Relaxed structures: VWGe4

Films of VWGe4 were cut with (110) or (101) faces. Each has the bulk's composition, and bare surfaces. The in-plane lattice was held at the bulk's, and all atoms relaxed.

The (101) surface of VWGe4 (P4/mmm), 9.1 Å film, relaxed in r2SCAN:
18
Lattice="8.8145 0 0 0 3.2904 0 0 0 21.1548" pbc="T T F"
Ge 4.928 0 6.495
Ge 0.582 1.645 6.56
V 7.577 0 7.616
W 3.139 1.645 7.646
Ge 5.78 1.645 8.42
Ge 1.298 0 8.49
Ge 3.856 0 9.557
Ge 8.164 1.645 9.566
V 6.377 0 10.577
W 1.97 1.645 10.577
Ge 0.083 0 11.598
Ge 4.59 1.645 11.589
Ge 2.642 0 12.665
Ge 6.974 1.645 12.735
V 5.177 0 13.539
W 0.801 1.645 13.508
Ge 3.358 1.645 14.595
Ge 7.826 0 14.66

The (101) surface of VWGe4 (P4/mmm), 9.1 Å film, relaxed in PBEsol:
18
Lattice="8.8003 0 0 0 3.2723 0 0 0 21.1548" pbc="T T F"
Ge 4.927 0 6.518
Ge 0.574 1.636 6.57
V 7.556 0 7.628
W 3.126 1.636 7.654
Ge 5.765 1.636 8.45
Ge 1.287 0 8.504
Ge 3.852 0 9.566
Ge 8.151 1.636 9.567
V 6.367 0 10.577
W 1.967 1.636 10.577
Ge 0.081 0 11.589
Ge 4.583 1.636 11.588
Ge 2.646 0 12.651
Ge 6.969 1.636 12.705
V 5.178 0 13.526
W 0.807 1.636 13.501
Ge 7.806 0 14.637
Ge 3.359 1.636 14.585
